Relaxed structures: ZnSnN2

In ZnSnN2, every Sn atom was replaced by Si or Ge. Each began in the structure of ZnSnN2, and the atoms and the lattice relaxed within its symmetry.

ZnSnN2 (P3m1), relaxed in PBEsol (VASP):
{"group": "P3m1", "cell": {"a": 3.381, "c": 5.463}, "sites": [["N", "1a", 0, 0, 0.866], ["N", "1c", "2/3", "1/3", 0.3849], ["Sn", "1c", "2/3", "1/3", 0.0148], ["Zn", "1a", 0, 0, 0.4843]]}

ZnGeN2 (P3m1), relaxed in PBEsol (VASP):
{"group": "P3m1", "cell": {"a": 3.172, "c": 5.289}, "sites": [["Ge", "1c", "2/3", "1/3", 0.0204], ["N", "1a", 0, 0, 0.8824], ["N", "1c", "2/3", "1/3", 0.357], ["Zn", "1a", 0, 0, 0.4902]]}

ZnGeN2 (P3m1), held on the lattice of ZnSnN2, relaxed in PBEsol (VASP):
{"group": "P3m1", "cell": {"a": 3.381, "c": 5.464}, "sites": [["Ge", "1c", "2/3", "1/3", 0.0237], ["N", "1a", 0, 0, 0.8892], ["N", "1c", "2/3", "1/3", 0.3585], ["Zn", "1a", 0, 0, 0.4786]]}
